Computed properties of Pt3Bi2 (P-3m1)

Pt3Bi2 was derived from Au3Bi2 (P-3m1; itself made from Au3In2 by substitution) by replacing Au by Pt.

Method
Structure relaxed by PBE in the program VASP. Relaxed separately: the machine-learned potential PET-OMAD-S.

Computing times, on virtual CPUs of a shared server
Method | k-points | One run
PBE (VASP) | 8×8×5 | 87 s on 1 CPU
PET-OMAD-S | n/a | 1.3 s on 1 CPU
One run is the wall time to compute the 5-atom cell from scratch, at fixed geometry with those k-points, plus any analysis of its bands, orbitals and charges, which differs between methods.

The density of states is a broadened average over interpolated bands, and can be 20% or more from the value at the Fermi level itself.

Structure
The crystal is trigonal (P-3m1). Its primitive cell in JSON:
{"lattice_angstrom": [[4.5152, 0.0, 0.0], [-2.2576, 3.9103, 0.0], [0.0, 0.0, 6.4791]], "species": ["Pt", "Pt", "Pt", "Bi", "Bi"], "fractional": [[0.6667, 0.3333, 0.8445], [0.3333, 0.6667, 0.1555], [0.0, 0.0, 0.0], [0.6667, 0.3333, 0.3005], [0.3333, 0.6667, 0.6995]]}

Properties
Formation energy (eV/atom): PBE gives −0.146, PET-OMAD-S gives −0.133
Volume per atom (Å³): PBE gives 22.88, PET-OMAD-S gives 21.45
Density of states at E_F (states/eV per atom): PBE gives 0.55
Highest phonon at Γ (cm⁻¹): PET-OMAD-S gives 154

It has no band gap in PBE, and the states at the Fermi level are mainly Pt d.

Stability
At 0 K, local-orbital PBEsol in the program CP2K finds no imaginary vibration at the zone centre, though PET-OMAD-S finds almost no stiffness against one strain.